Relaxed structures from a DFT study of Pt on In's site in ZnInGaO4 (R3m)

They can include metastable forms and reference structures, such as a clean host or a free molecule. Learned potentials proposed many of the starting structures, and made any amorphous part.

A periodic cell (Ga9In8O36PtZn9, charge +1), relaxed in r2SCAN:
63
Lattice="-4.966 -8.6013 0 4.966 -8.6013 0 -1.6553 -4.7785 8.5883" pbc="T T T"
Zn -0.002 -5.735 0.006
O 0.017 -15.267 0.519
O -1.649 -12.426 0.546
O -3.293 -9.568 0.534
O 0.004 -9.563 0.545
O 3.298 -9.584 0.52
O 1.672 -12.435 0.585
O -1.675 -6.687 0.565
O 1.666 -6.698 0.559
O -0.012 -3.809 0.565
O -0.001 -17.201 2.408
Ga 0.005 -15.309 2.493
O -1.63 -14.344 2.542
Ga -1.646 -12.421 2.516
Ga 1.654 -12.422 2.544
O -3.305 -11.45 2.55
O 0.004 -11.47 2.501
Ga 0.002 -9.566 2.517
Ga 3.329 -9.551 2.493
Ga -3.325 -9.548 2.494
O -1.667 -8.614 2.549
O 1.675 -8.619 2.544
Ga -1.664 -6.692 2.539
Ga 1.663 -6.693 2.529
O 0 -5.733 2.51
Ga -0.002 -3.813 2.539
O 1.634 -14.344 2.581
O 3.308 -11.444 2.578
O -1.538 -18.083 4.514
O -0.006 -15.43 4.513
O -3.308 -15.292 4.488
O -4.962 -12.424 4.499
O -1.648 -12.419 4.473
O 1.647 -12.417 4.489
O -0.001 -9.566 4.473
O -3.423 -9.491 4.51
O -1.653 -6.694 4.5
Pt 0.006 -17.206 5.536
In -1.658 -14.331 5.525
In 1.656 -14.333 5.529
In -3.304 -11.47 5.53
In 3.311 -11.469 5.53
In -1.649 -8.605 5.531
In 1.651 -8.6 5.525
In -0.004 -11.465 5.556
In 0.001 -5.734 5.562
O -1.544 -16.31 6.564
O -3.302 -13.374 6.608
O -0.004 -13.397 6.582
O -1.673 -10.502 6.609
O 1.669 -10.499 6.583
O -4.96 -10.388 6.559
O -3.416 -7.711 6.56
O 0 -7.654 6.608
O -1.66 -4.775 6.612
Zn 0.007 -19.091 8.559
Zn -1.628 -16.264 8.583
Zn 1.639 -16.266 8.561
Zn -3.305 -13.378 8.576
Zn 0.001 -13.385 8.554
Zn 1.659 -10.513 8.556
Zn 0.001 -7.653 8.575
Zn -1.651 -4.781 8.584

A periodic cell (Ga9In8O36PtZn9, charge +3), relaxed in r2SCAN:
63
Lattice="-4.966 -8.6013 0 4.966 -8.6013 0 -1.6553 -4.7785 8.5883" pbc="T T T"
Zn 1.687 -14.309 0.246
Zn 0.044 -11.482 0.242
O -0.011 -15.251 0.519
O -1.682 -12.448 0.533
O -3.264 -9.554 0.474
O 3.295 -9.576 0.501
O -0.003 -9.547 0.511
O 1.662 -6.695 0.548
O 1.754 -12.396 0.646
O -1.621 -6.67 0.561
O 0.006 -3.795 0.57
O 0.007 -17.206 2.374
O 0.01 -11.462 2.417
Ga -3.305 -9.518 2.412
Ga 0.009 -15.321 2.467
O 1.66 -14.358 2.516
Ga -1.653 -12.416 2.458
Ga -0.011 -9.548 2.496
Ga 3.332 -9.544 2.453
O -1.657 -8.586 2.537
Ga 1.683 -6.702 2.51
Ga 0.013 -3.783 2.525
O -1.626 -14.345 2.62
Ga 1.676 -12.415 2.569
O -3.298 -11.42 2.607
O 1.667 -8.617 2.572
Ga -1.612 -6.678 2.56
O 0.057 -5.699 2.607
O 3.328 -11.433 2.667
O -1.576 -12.37 4.393
O -0.053 -9.611 4.443
O -1.523 -18.055 4.484
O 0.057 -15.435 4.47
O 1.58 -12.462 4.475
O -3.414 -9.427 4.459
O -1.62 -6.654 4.51
O -3.218 -15.352 4.559
O -4.954 -12.31 4.572
In -1.612 -14.256 5.334
In -3.215 -11.451 5.346
In 3.217 -11.474 5.429
In 1.592 -8.683 5.432
Pt 0.032 -17.18 5.495
In -1.644 -8.578 5.509
In 1.682 -14.341 5.566
In -0.03 -11.48 5.596
In 0.033 -5.709 5.598
O -3.235 -13.328 6.52
O 1.604 -10.541 6.544
O -3.406 -7.714 6.545
O -0.052 -13.467 6.554
O -1.75 -10.494 6.569
O 0.034 -7.672 6.573
O -1.652 -4.723 6.592
O -0.665 -18.463 6.902
O -1.422 -17.169 6.917
Zn -0.006 -13.384 8.535
Zn -3.279 -13.34 8.497
Zn 1.647 -10.519 8.514
Zn -3.296 -7.648 8.54
Zn 0.001 -7.644 8.531
Zn -6.614 -13.363 8.564
Zn -1.64 -10.486 8.562

A periodic cell (Ga9In8O36PtZn9, charge -1), relaxed in r2SCAN:
63
Lattice="-4.966 -8.6013 0 4.966 -8.6013 0 -1.6553 -4.7785 8.5883" pbc="T T T"
Zn -4.93 -8.622 0.004
Zn -0.012 -5.728 0.002
Zn -0.033 -11.448 0.055
O -3.258 -9.588 0.524
O -1.712 -6.631 0.536
O -0.079 -3.803 0.536
O 0.03 -15.299 0.556
O -1.673 -12.489 0.597
O 1.634 -12.412 0.591
O 3.333 -9.581 0.556
O 0.047 -9.511 0.596
O 1.656 -6.692 0.567
O -3.335 -11.551 2.422
O -1.595 -8.538 2.421
O 0.074 -17.244 2.455
O -1.626 -14.391 2.533
Ga 1.625 -12.406 2.548
O -0.029 -11.45 2.504
Ga -3.222 -9.608 2.474
O 1.719 -8.598 2.532
Ga -1.671 -6.655 2.508
Ga 1.656 -6.69 2.541
O -0.009 -5.728 2.453
Ga -0.037 -3.826 2.508
Ga 0.013 -15.345 2.555
O 1.618 -14.326 2.585
Ga -1.666 -12.469 2.551
O 3.285 -11.439 2.586
Ga 0.034 -9.524 2.551
Ga 3.364 -9.54 2.555
O -2.907 -9.79 4.292
O -1.604 -18.066 4.541
O -0.053 -15.381 4.541
O -3.373 -15.256 4.464
O -1.63 -12.49 4.483
O -4.989 -12.429 4.461
O 1.634 -12.411 4.49
O 0.069 -9.546 4.483
O -1.663 -6.667 4.461
In 1.631 -14.351 5.526
In -3.312 -11.438 5.505
In 3.313 -11.438 5.526
In -1.683 -8.614 5.505
Pt -0.018 -17.192 5.559
In -1.696 -14.347 5.616
In -0.013 -11.46 5.566
In 1.645 -8.561 5.617
In -0.019 -5.723 5.595
O -4.956 -10.42 6.548
O -3.388 -7.698 6.547
O 0.008 -13.381 6.618
O -3.376 -13.264 6.619
O -1.639 -10.521 6.632
O 1.661 -10.518 6.619
O -0.133 -7.646 6.619
O -1.688 -4.758 6.614
O -2.2 -15.932 6.848
Zn -0.03 -19.063 8.513
Zn 1.597 -16.247 8.512
Zn -3.269 -13.353 8.582
Zn 0.035 -13.38 8.583
Zn 1.672 -10.543 8.584
Zn -0.002 -7.696 8.582

A periodic cell (Ga25In24O100PtZn25, charge +1), relaxed in r2SCAN:
175
Lattice="-8.2766 -4.7785 8.5883 0 9.557 8.5883 -8.2766 4.7785 -8.5883" pbc="T T T"
O -8.276 4.778 -6.161
Ga -9.911 3.834 -6.101
Ga -6.641 3.834 -6.099
Ga -8.275 6.666 -6.101
O -9.809 3.894 -4.077
O -6.746 3.895 -4.075
O -8.277 6.547 -4.078
In -13.244 1.91 -3.055
In -9.931 1.914 -3.056
In -6.621 1.913 -3.057
In -3.309 1.91 -3.054
In -11.584 4.778 -3.055
In -4.968 4.777 -3.056
In -9.93 7.642 -3.055
In -6.624 7.643 -3.057
In -8.277 10.514 -3.055
Pt -8.282 4.782 -3.041
O -11.574 2.875 -2
O -4.979 2.874 -1.998
O -8.276 2.999 -2.031
O -9.82 5.669 -2.025
O -6.735 5.667 -2.03
O -8.277 8.585 -2
Zn -11.589 2.865 -0.021
Zn -8.276 2.891 -0.019
Zn -4.963 2.866 -0.019
Zn -9.911 5.722 -0.011
Zn -6.643 5.721 -0.018
Zn -8.276 8.603 -0.021
O -9.922 1.923 0.535
O -6.632 1.923 0.536
O -11.573 4.78 0.536
O -4.981 4.781 0.536
O -9.927 7.632 0.536
O -6.627 7.631 0.535
O -13.248 1.908 0.559
O -3.305 1.908 0.559
O -8.275 4.777 0.566
O -8.277 10.518 0.559
Ga -11.591 -0.956 2.519
Ga -8.275 -0.955 2.519
Ga -4.96 -0.957 2.519
O -13.267 -0.013 2.541
O -9.936 0.004 2.497
O -6.615 0.004 2.498
O -3.284 -0.013 2.54
Ga -13.249 1.907 2.528
Ga -9.931 1.913 2.52
Ga -6.62 1.913 2.52
Ga -3.302 1.906 2.528
O -14.92 2.851 2.541
O -11.593 2.863 2.5
O -8.275 2.866 2.509
O -4.958 2.863 2.499
O -1.631 2.851 2.54
Ga -14.9 4.774 2.519
Ga -11.585 4.778 2.52
Ga -8.276 4.778 2.536
Ga -4.967 4.777 2.52
Ga -1.651 4.774 2.519
O -13.24 5.727 2.497
O -9.931 5.734 2.506
O -6.62 5.734 2.509
O -3.311 5.727 2.498
Ga -13.24 7.644 2.519
Ga -9.93 7.644 2.52
Ga -6.622 7.644 2.52
Ga -3.311 7.644 2.519
O -11.58 8.603 2.497
O -8.276 8.608 2.5
O -4.971 8.603 2.497
Ga -11.584 10.517 2.519
Ga -8.276 10.521 2.528
Ga -4.967 10.516 2.519
O -9.929 11.496 2.541
O -6.622 11.496 2.541
O -11.596 -0.955 4.468
O -8.277 -0.95 4.467
O -4.956 -0.955 4.469
O -13.249 1.908 4.485
O -9.936 1.911 4.474
O -6.617 1.911 4.474
O -3.305 1.908 4.484
O -14.902 4.77 4.468
O -11.589 4.775 4.474
O -8.278 4.779 4.481
O -4.964 4.774 4.474
O -1.652 4.769 4.469
O -13.238 7.643 4.467
O -9.93 7.648 4.474
O -6.624 7.649 4.474
O -3.316 7.642 4.467
O -11.582 10.52 4.468
O -8.277 10.52 4.485
O -4.971 10.52 4.468
In -8.277 -2.866 5.53
In -9.934 0.003 5.542
In -6.62 0.003 5.543
In -13.242 5.731 5.542
In -3.313 5.731 5.543
In -14.897 8.601 5.53
In -11.584 8.602 5.543
In -4.969 8.601 5.542
In -1.657 8.601 5.53
In -11.586 2.868 5.552
In -8.276 2.866 5.55
In -4.968 2.868 5.553
In -9.934 5.735 5.551
In -6.62 5.734 5.55
In -8.277 8.599 5.552
O -9.936 -1.91 6.592
O -6.617 -1.91 6.592
O -11.607 0.951 6.607
O -8.277 0.951 6.608
O -4.946 0.951 6.608
O -13.257 3.808 6.606
O -9.933 3.822 6.609
O -6.621 3.822 6.609
O -3.297 3.807 6.608
O -14.899 6.685 6.592
O -11.592 6.692 6.608
O -8.277 6.691 6.609
O -4.963 6.692 6.608
O -1.654 6.685 6.592
O -13.24 9.56 6.592
O -9.926 9.576 6.607
O -6.627 9.576 6.607
O -3.314 9.56 6.592
Zn -9.933 -1.913 8.557
Zn -6.62 -1.913 8.556
Zn -11.587 0.955 8.579
Zn -8.277 0.951 8.577
Zn -4.966 0.955 8.58
Zn -13.243 3.822 8.579
Zn -9.931 3.823 8.578
Zn -6.622 3.823 8.578
Zn -3.31 3.823 8.579
Zn -14.899 6.689 8.557
Zn -11.591 6.692 8.577
Zn -8.276 6.689 8.578
Zn -4.962 6.692 8.577
Zn -1.654 6.689 8.556
Zn -13.242 9.559 8.557
Zn -9.932 9.558 8.579
Zn -6.621 9.557 8.579
Zn -3.31 9.558 8.557
O -8.276 -2.862 9.113
O -9.935 -0.013 9.142
O -6.618 -0.013 9.142
O -11.589 2.866 9.139
O -8.277 2.862 9.138
O -4.964 2.866 9.139
O -13.255 5.737 9.141
O -9.936 5.736 9.138
O -6.617 5.736 9.138
O -3.298 5.738 9.142
O -14.893 8.598 9.114
O -11.596 8.61 9.141
O -8.276 8.604 9.139
O -4.957 8.61 9.142
O -1.66 8.598 9.113
O -8.275 0.952 11.089
Ga -8.276 2.867 11.105
O -9.932 3.821 11.089
O -6.619 3.821 11.089
Ga -9.931 5.734 11.105
Ga -6.62 5.734 11.105
O -11.589 6.691 11.088
O -8.275 6.691 11.089
O -4.962 6.691 11.089
O -8.277 2.865 13.053
O -9.934 5.735 13.053
O -6.62 5.735 13.053
O -8.277 4.778 15.174
Zn -8.276 4.778 17.134

A periodic cell (Ga9In8O36PtZn9, charge +1), relaxed in HSE06:
63
Lattice="-4.966 -8.6013 0 4.966 -8.6013 0 -1.6553 -4.7785 8.5883" pbc="T T T"
Zn -0.005 -5.732 0.002
O 0.016 -15.268 0.524
O -3.298 -9.565 0.54
O 3.298 -9.583 0.524
O -1.65 -12.424 0.553
O 1.669 -12.433 0.588
O 0.003 -9.563 0.553
O -1.676 -6.684 0.566
O 1.662 -6.695 0.566
O -0.014 -3.808 0.566
O -0.001 -17.201 2.416
Ga 0.005 -15.311 2.495
Ga -1.647 -12.422 2.52
Ga 1.656 -12.424 2.542
O 0.004 -11.47 2.508
Ga 0.003 -9.565 2.52
Ga -3.326 -9.547 2.497
Ga 3.33 -9.55 2.494
Ga -1.662 -6.693 2.537
Ga 1.665 -6.695 2.533
O 0.003 -5.735 2.521
Ga 0 -3.815 2.537
O -1.628 -14.346 2.553
O 1.635 -14.348 2.58
O -3.305 -11.449 2.555
O 3.311 -11.444 2.577
O -1.668 -8.615 2.554
O 1.678 -8.619 2.554
O -1.521 -18.076 4.524
O -0.004 -15.448 4.525
O -3.303 -15.296 4.495
O -4.961 -12.42 4.499
O -1.65 -12.421 4.477
O 1.652 -12.422 4.487
O 0 -9.563 4.478
O -3.441 -9.482 4.522
O -1.656 -6.696 4.5
Pt 0.004 -17.205 5.524
In -1.652 -14.338 5.529
In 1.654 -14.34 5.529
In -3.306 -11.465 5.53
In 3.314 -11.464 5.529
In -1.656 -8.606 5.531
In 1.659 -8.603 5.528
In -0.001 -11.467 5.552
In 0.001 -5.734 5.561
O -1.521 -16.324 6.548
O -4.961 -10.362 6.541
O -3.439 -7.725 6.541
O -3.301 -13.374 6.597
O -0.001 -13.397 6.576
O -1.671 -10.503 6.593
O 1.67 -10.501 6.576
O 0.001 -7.655 6.597
O -1.662 -4.774 6.595
Zn 0.005 -19.086 8.554
Zn -1.629 -16.262 8.58
Zn 1.634 -16.265 8.554
Zn -3.308 -13.377 8.573
Zn -0.002 -13.383 8.558
Zn 1.657 -10.51 8.559
Zn -0.001 -7.65 8.573
Zn -1.655 -4.779 8.576

A periodic cell (Ga9In8O36PtZn9, net moment 1 μB), relaxed in HSE06:
63
Lattice="-4.966 -8.6013 0 4.966 -8.6013 0 -1.6553 -4.7785 8.5883" pbc="T T T"
Zn -1.645 -2.876 0.005
O 0.012 -15.277 0.546
O -0.02 -9.575 0.54
O -1.644 -12.424 0.562
O 1.664 -12.436 0.569
O -3.314 -9.561 0.554
O 3.286 -9.557 0.555
O -1.671 -6.681 0.555
O 1.665 -6.683 0.557
O 0.034 -3.821 0.571
O -0.024 -17.215 2.453
Ga 0.005 -15.321 2.526
O -1.629 -14.344 2.548
Ga -1.641 -12.422 2.525
Ga 1.657 -12.441 2.533
O 0.011 -11.47 2.514
O 3.317 -11.495 2.498
Ga -0.019 -9.562 2.518
Ga 3.283 -9.572 2.511
Ga -3.338 -9.541 2.529
O -1.678 -8.606 2.525
O 1.624 -8.595 2.494
Ga -1.657 -6.689 2.529
Ga 1.662 -6.689 2.523
O 0.007 -5.736 2.503
Ga 0.015 -3.822 2.529
O 1.641 -14.355 2.552
O -3.293 -11.445 2.563
O 3.222 -9.61 4.425
O 0.024 -15.407 4.528
O -3.297 -15.289 4.478
O -4.955 -12.419 4.481
O -1.65 -12.426 4.48
O 1.645 -12.446 4.482
O -0.031 -9.562 4.474
O -3.399 -9.475 4.528
O -1.625 -6.678 4.473
In -1.639 -14.349 5.536
In 3.303 -11.455 5.522
In -3.31 -11.449 5.531
In 1.663 -8.618 5.51
Pt 0.011 -17.197 5.563
In 1.676 -14.345 5.568
In 0 -11.469 5.552
In -1.65 -8.581 5.569
In 0.01 -5.727 5.553
O -1.57 -16.314 6.546
O -4.976 -10.41 6.542
O -3.297 -13.369 6.592
O -0.006 -13.386 6.593
O -1.665 -10.51 6.597
O 1.645 -10.513 6.598
O 0.05 -7.642 6.594
O -1.631 -4.742 6.602
O -3.182 -7.575 6.652
Zn -0.004 -19.095 8.538
Zn -1.629 -16.267 8.553
Zn -4.952 -16.241 8.564
Zn -3.325 -13.377 8.571
Zn -0.018 -13.38 8.573
Zn 3.296 -13.382 8.583
Zn -1.654 -10.509 8.581
Zn 1.663 -10.512 8.565

A periodic cell (Ga9In8O36PtZn9, charge +3), relaxed in HSE06:
63
Lattice="-4.966 -8.6013 0 4.966 -8.6013 0 -1.6553 -4.7785 8.5883" pbc="T T T"
Zn 1.676 -14.311 0.271
Zn 0.05 -11.488 0.259
O -0.018 -15.261 0.529
O -1.673 -12.448 0.54
O -3.273 -9.552 0.478
O -0.001 -9.551 0.52
O 3.293 -9.576 0.507
O 1.654 -6.694 0.547
O -1.625 -6.672 0.571
O 0.008 -3.801 0.569
O 1.753 -12.399 0.666
O 0.008 -17.209 2.387
O 0.011 -11.46 2.431
Ga -3.308 -9.521 2.413
Ga 0.001 -15.326 2.474
O 1.655 -14.362 2.525
Ga -1.652 -12.419 2.458
Ga -0.01 -9.545 2.498
Ga 3.335 -9.543 2.457
O -1.659 -8.59 2.536
Ga 1.68 -6.698 2.504
Ga 0.016 -3.783 2.523
O -1.632 -14.346 2.614
Ga 1.682 -12.414 2.579
O -3.298 -11.424 2.594
O 1.669 -8.61 2.574
Ga -1.615 -6.683 2.565
O 0.056 -5.699 2.618
O 3.338 -11.431 2.661
O -1.579 -12.371 4.391
O -0.05 -9.604 4.444
O -1.515 -18.052 4.501
O 0.047 -15.442 4.482
O 1.589 -12.456 4.476
O -3.419 -9.431 4.471
O -1.621 -6.657 4.516
O -3.21 -15.351 4.574
O -4.953 -12.3 4.587
In -1.615 -14.242 5.329
In -3.206 -11.457 5.341
In 3.217 -11.476 5.426
In 1.586 -8.679 5.42
Pt 0.035 -17.183 5.486
In -1.645 -8.579 5.503
In 1.679 -14.34 5.552
In -0.029 -11.476 5.574
In 0.032 -5.708 5.593
O -0.048 -13.455 6.535
O -3.238 -13.327 6.514
O 1.608 -10.535 6.527
O -3.422 -7.719 6.524
O -1.741 -10.495 6.551
O 0.03 -7.669 6.562
O -1.656 -4.728 6.577
O -0.652 -18.425 6.892
O -1.382 -17.177 6.903
Zn -0.009 -13.385 8.529
Zn -3.281 -13.346 8.502
Zn 1.641 -10.522 8.512
Zn -3.297 -7.653 8.543
Zn 0.004 -7.643 8.529
Zn 3.309 -13.368 8.557
Zn -1.65 -10.49 8.556

A periodic cell (Ga9In8O36PtZn9, charge -1), relaxed in HSE06:
63
Lattice="-4.966 -8.6013 0 4.966 -8.6013 0 -1.6553 -4.7785 8.5883" pbc="T T T"
Zn -0.035 -11.448 0.046
Zn -4.931 -8.622 0.001
Zn -0.012 -5.728 -0.001
O -3.26 -9.586 0.537
O -1.704 -6.64 0.54
O -0.068 -3.807 0.54
O 0.03 -15.304 0.56
O -1.67 -12.488 0.599
O 1.634 -12.412 0.585
O 3.336 -9.578 0.559
O 0.048 -9.513 0.599
O 1.655 -6.69 0.571
O -3.334 -11.549 2.43
O -1.596 -8.54 2.429
O 0.068 -17.241 2.474
O -1.629 -14.39 2.534
Ga 1.627 -12.407 2.542
O -0.025 -11.453 2.512
Ga -3.229 -9.604 2.486
O 1.716 -8.596 2.533
Ga -1.673 -6.661 2.512
Ga 1.652 -6.687 2.541
O -0.016 -5.724 2.467
Ga -0.034 -3.821 2.512
Ga 0.009 -15.342 2.561
O 1.616 -14.328 2.581
Ga -1.666 -12.466 2.55
O 3.285 -11.437 2.581
Ga 0.032 -9.526 2.55
Ga 3.36 -9.538 2.561
O -2.888 -9.8 4.292
O -3.375 -15.254 4.461
O -1.63 -12.494 4.483
O -4.992 -12.419 4.467
O 1.637 -12.413 4.487
O 0.074 -9.544 4.483
O -1.673 -6.669 4.467
O -1.595 -18.059 4.553
O -0.056 -15.392 4.552
In 1.627 -14.35 5.527
In -3.308 -11.435 5.505
In 3.31 -11.436 5.528
In -1.682 -8.619 5.505
Pt -0.02 -17.191 5.559
In -1.699 -14.348 5.611
In -0.012 -11.461 5.554
In 1.645 -8.556 5.612
In -0.019 -5.722 5.583
O -4.956 -10.405 6.535
O -3.398 -7.707 6.534
O 0.005 -13.38 6.611
O -3.38 -13.265 6.607
O -1.632 -10.525 6.625
O 1.659 -10.515 6.611
O -0.134 -7.641 6.608
O -1.685 -4.76 6.604
O -2.209 -15.927 6.838
Zn -0.022 -19.071 8.515
Zn 1.607 -16.25 8.515
Zn -3.27 -13.361 8.577
Zn 0.035 -13.379 8.585
Zn 1.672 -10.544 8.585
Zn 0.004 -7.691 8.577

A periodic cell (Ga9In8O36PtZn9, charge +3), relaxed in DD-RSH-CAM:
63
Lattice="-4.966 -8.6013 0 4.966 -8.6013 0 -1.6553 -4.7785 8.5883" pbc="T T T"
Zn 1.668 -14.305 0.294
Zn 0.049 -11.495 0.278
O -0.02 -15.263 0.546
O -3.275 -9.553 0.493
O 0.002 -9.55 0.533
O 3.292 -9.575 0.519
O -1.674 -12.448 0.552
O -1.626 -6.671 0.583
O 1.656 -6.693 0.554
O 0.005 -3.804 0.577
O 1.751 -12.397 0.68
O 0.007 -17.209 2.393
O 0.01 -11.458 2.432
Ga -3.31 -9.523 2.421
Ga -0.002 -15.328 2.483
O 1.653 -14.364 2.522
Ga -1.653 -12.42 2.46
Ga -0.011 -9.542 2.498
Ga 3.336 -9.543 2.463
O -1.662 -8.592 2.537
Ga 1.679 -6.698 2.502
Ga 0.016 -3.785 2.522
O -1.636 -14.347 2.616
Ga 1.682 -12.412 2.58
O -3.3 -11.426 2.591
O 1.671 -8.608 2.574
Ga -1.616 -6.685 2.565
O 0.056 -5.7 2.618
O 3.339 -11.431 2.655
O -1.575 -12.368 4.383
O -0.05 -9.599 4.438
O -1.511 -18.054 4.504
O 0.039 -15.444 4.483
O 1.595 -12.457 4.469
O -3.426 -9.438 4.477
O -1.625 -6.661 4.511
O -3.207 -15.354 4.574
O -4.955 -12.297 4.586
In -1.619 -14.23 5.315
In -3.199 -11.467 5.327
In 3.214 -11.478 5.421
In 1.583 -8.682 5.411
Pt 0.038 -17.178 5.485
In 1.678 -14.343 5.542
In -1.648 -8.58 5.497
In -0.021 -11.471 5.56
In 0.029 -5.71 5.587
O -0.047 -13.45 6.517
O -3.241 -13.33 6.504
O -1.737 -10.499 6.531
O 1.615 -10.531 6.512
O -3.426 -7.72 6.511
O 0.027 -7.669 6.551
O -1.658 -4.731 6.568
O -0.641 -18.403 6.887
O -1.356 -17.178 6.897
Zn -0.009 -13.386 8.53
Zn -3.281 -13.348 8.51
Zn 1.645 -10.52 8.512
Zn 0.003 -7.643 8.531
Zn 3.308 -13.369 8.564
Zn -1.652 -10.493 8.558
Zn -3.3 -7.652 8.553

A periodic cell (Ga9In8O36PtZn9, charge +1), relaxed in DD-RSH-CAM:
63
Lattice="-4.966 -8.6013 0 4.966 -8.6013 0 -1.6553 -4.7785 8.5883" pbc="T T T"
Zn 0.027 -11.484 0.003
Zn -0.004 -5.732 0.005
O 0.014 -15.269 0.533
O 3.298 -9.58 0.534
O -1.651 -12.426 0.564
O 1.669 -12.432 0.604
O -3.299 -9.564 0.55
O 0.004 -9.561 0.564
O -1.673 -6.684 0.579
O 1.663 -6.695 0.576
O -0.014 -3.811 0.579
O -0.001 -17.202 2.416
Ga 0.005 -15.313 2.496
O -1.628 -14.347 2.548
Ga -1.647 -12.422 2.525
Ga 1.655 -12.424 2.549
O 0.004 -11.47 2.51
Ga 0.003 -9.565 2.525
Ga -3.328 -9.546 2.5
Ga 3.332 -9.549 2.497
O 1.679 -8.619 2.549
Ga -1.663 -6.694 2.544
Ga 1.666 -6.695 2.537
O 0.002 -5.735 2.524
Ga 0 -3.814 2.544
O 1.634 -14.348 2.576
O -3.305 -11.448 2.551
O 3.311 -11.443 2.575
O -1.669 -8.615 2.551
O -1.52 -18.077 4.524
O -0.003 -15.448 4.523
O -3.302 -15.296 4.495
O -4.96 -12.419 4.502
O -1.65 -12.422 4.475
O 1.652 -12.421 4.487
O 0.001 -9.563 4.475
O -3.442 -9.481 4.522
O -1.656 -6.697 4.503
Pt 0.001 -17.203 5.539
In -1.653 -14.337 5.517
In 1.654 -14.338 5.519
In -3.304 -11.467 5.52
In -0.003 -11.466 5.537
In 3.314 -11.466 5.52
In -1.652 -8.607 5.521
In 1.658 -8.602 5.517
In 0.003 -5.735 5.552
O -1.532 -16.317 6.54
O -4.959 -10.371 6.533
O -3.429 -7.72 6.533
O -3.302 -13.375 6.587
O -0.002 -13.396 6.559
O -1.671 -10.503 6.579
O 1.669 -10.501 6.559
O 0.001 -7.654 6.588
O -1.66 -4.775 6.585
Zn 0.005 -19.085 8.563
Zn 1.633 -16.266 8.565
Zn -3.308 -13.377 8.578
Zn -0.001 -13.383 8.558
Zn 1.657 -10.51 8.559
Zn -0.001 -7.649 8.578
Zn -1.655 -4.779 8.58

A periodic cell (Ga9In8O36PtZn9, charge -1), relaxed in DD-RSH-CAM:
63
Lattice="-4.966 -8.6013 0 4.966 -8.6013 0 -1.6553 -4.7785 8.5883" pbc="T T T"
Zn -4.936 -8.619 0.006
Zn 1.686 -8.6 0.002
Zn 3.325 -5.761 0.002
Zn -0.011 -5.728 0.003
Zn -0.047 -11.441 0.05
O 0.028 -15.301 0.569
O -1.673 -12.485 0.609
O 1.631 -12.41 0.59
O -3.266 -9.583 0.555
O 3.333 -9.577 0.569
O 0.044 -9.512 0.609
O 1.656 -6.69 0.581
O -1.699 -6.643 0.552
O -0.062 -3.809 0.552
O -3.332 -11.546 2.433
O -1.598 -8.543 2.433
O 0.061 -17.237 2.477
O -1.633 -14.386 2.53
Ga 1.63 -12.409 2.542
O -0.023 -11.455 2.511
Ga -3.234 -9.601 2.496
O 1.711 -8.595 2.53
Ga -1.671 -6.665 2.516
Ga 1.651 -6.687 2.544
O -0.018 -5.723 2.469
Ga -0.029 -3.82 2.516
Ga 0.005 -15.338 2.565
O 1.618 -14.33 2.574
Ga -1.666 -12.464 2.552
O 3.288 -11.438 2.574
Ga 0.03 -9.527 2.552
Ga 3.354 -9.538 2.565
O -2.886 -9.802 4.297
O -3.377 -15.253 4.459
O -1.629 -12.493 4.482
O -4.993 -12.414 4.467
O 1.64 -12.416 4.485
O 0.074 -9.545 4.482
O -1.677 -6.672 4.467
O -1.602 -18.06 4.55
O -0.059 -15.386 4.55
In 1.626 -14.355 5.522
In -0.007 -11.464 5.546
In -3.303 -11.438 5.501
In 3.313 -11.433 5.522
In -1.677 -8.623 5.501
Pt -0.016 -17.193 5.551
In -1.703 -14.347 5.605
In 1.642 -8.553 5.605
In -0.023 -5.72 5.57
O -4.95 -10.412 6.526
O -3.389 -7.709 6.526
O 0.006 -13.383 6.601
O -3.381 -13.271 6.596
O -1.624 -10.53 6.617
O 1.662 -10.514 6.601
O -0.129 -7.638 6.596
O -1.684 -4.761 6.594
O -2.194 -15.935 6.823
Zn -0.017 -19.074 8.52
Zn 1.613 -16.253 8.52
Zn -3.277 -13.363 8.581
Zn 0.002 -7.683 8.581

A periodic cell (Ga9In8O36PtZn9, net moment 1 μB), relaxed in DD-RSH-CAM:
63
Lattice="-4.966 -8.6013 0 4.966 -8.6013 0 -1.6553 -4.7785 8.5883" pbc="T T T"
Zn -1.642 -2.873 0.01
O 0.012 -15.276 0.556
O -1.644 -12.425 0.575
O 1.665 -12.435 0.581
O -3.312 -9.562 0.564
O -0.018 -9.574 0.553
O 3.288 -9.555 0.567
O -1.67 -6.681 0.566
O 1.665 -6.684 0.568
O 0.035 -3.822 0.583
O -0.022 -17.214 2.453
Ga 0.005 -15.32 2.53
O -1.63 -14.345 2.546
Ga -1.641 -12.422 2.531
Ga 1.656 -12.44 2.538
O 0.01 -11.47 2.515
O 3.316 -11.495 2.497
Ga -0.019 -9.563 2.524
Ga 3.284 -9.571 2.515
Ga -3.338 -9.542 2.532
O -1.678 -8.606 2.523
O 1.624 -8.596 2.493
Ga -1.657 -6.689 2.534
Ga 1.661 -6.69 2.528
O 0.008 -5.736 2.503
Ga 0.013 -3.822 2.534
O 1.641 -14.355 2.55
O -3.294 -11.446 2.561
O 3.215 -9.613 4.422
O 0.024 -15.409 4.527
O -3.295 -15.29 4.478
O -4.956 -12.418 4.482
O -1.652 -12.427 4.481
O 1.645 -12.448 4.483
O -0.033 -9.561 4.475
O -3.401 -9.474 4.527
O -1.624 -6.677 4.474
In -1.638 -14.351 5.526
In -0.001 -11.47 5.542
In 3.3 -11.453 5.512
In -3.312 -11.448 5.522
In 1.663 -8.62 5.501
In 0.011 -5.727 5.543
Pt 0.01 -17.196 5.553
In 1.677 -14.347 5.561
In -1.652 -8.578 5.561
O -1.569 -16.316 6.536
O -4.978 -10.407 6.531
O -3.297 -13.369 6.581
O -0.007 -13.388 6.582
O -1.667 -10.509 6.585
O 1.642 -10.515 6.588
O -3.177 -7.572 6.645
O 0.05 -7.642 6.584
O -1.631 -4.741 6.591
Zn -0.004 -19.094 8.543
Zn -1.628 -16.267 8.559
Zn -4.951 -16.242 8.567
Zn -3.323 -13.377 8.575
Zn -0.016 -13.381 8.577
Zn 3.299 -13.381 8.587
Zn -1.654 -10.509 8.585
Zn 1.662 -10.512 8.568
